Monoclinic Li2Sn3GeTe6 from first principles

Li2Sn3GeTe6 was modelled from Ag2Sn3GeTe6 (C2/m) by replacing Ag by Li.

How was it computed?
r2SCAN: meta-GGA DFT (VASP), gave the structure
PBEsol: plane-wave DFT (GPAW), relaxed for itself
PET-OMAD-S: machine-learned potential, relaxed for itself

Computing times, on virtual CPUs of a shared Intel Xeon server
Method | k-points | One run
r2SCAN (VASP) | 8×4×8 | not given
r2SCAN (GPAW) | 8×4×8 | 15 min on 8 CPUs
PBEsol (GPAW) | 8×4×8 | 4.8 min on 8 CPUs
PET-OMAD-S | n/a | under 1 s on 1 CPU
One run is the wall time to compute the 12-atom cell from scratch, at fixed geometry with those k-points, plus any analysis of its bands, orbitals and charges, which differs between methods.

The density of states is a broadened average over interpolated bands, and can be 20% or more from the value at the Fermi level itself.

What does the calculation predict?
Formation energy (eV/atom): r2SCAN gives −0.423, PBEsol gives −0.401, PET-OMAD-S gives −0.408
Volume per atom (Å³): r2SCAN gives 28.10, PBEsol gives 26.94, PET-OMAD-S gives 26.81
Bulk modulus (GPa): PET-OMAD-S gives 43
Density of states within 0.4 eV of E_F (states/eV per atom): r2SCAN gives 0.34, PBEsol gives 0.34

It has no band gap in r2SCAN, and the states at the Fermi level are mainly Te p and Sn s.

What is known of its stability?
At 0 K, PET-OMAD-S finds no imaginary vibration in a supercell of 24 atoms.

Where are the atoms?
The crystal is monoclinic (C2/m). Its primitive cell in extended XYZ format, in Å:
12
Lattice="0 4.2789 0 -1.9664 0 8.4205 9.3722 -2.1394 -0.0595" pbc="T T T"
Ge -0.983 0 4.21
Li 5.885 0 1.356
Li 1.521 2.139 7.005
Sn 0 0 0
Sn 4.927 0 5.588
Sn 2.479 2.139 2.773
Te 1.897 0 4.953
Te 5.509 2.139 3.408
Te 3.027 0 0.661
Te 4.379 2.139 7.7
Te 8.803 0 2.117
Te -1.397 2.139 6.244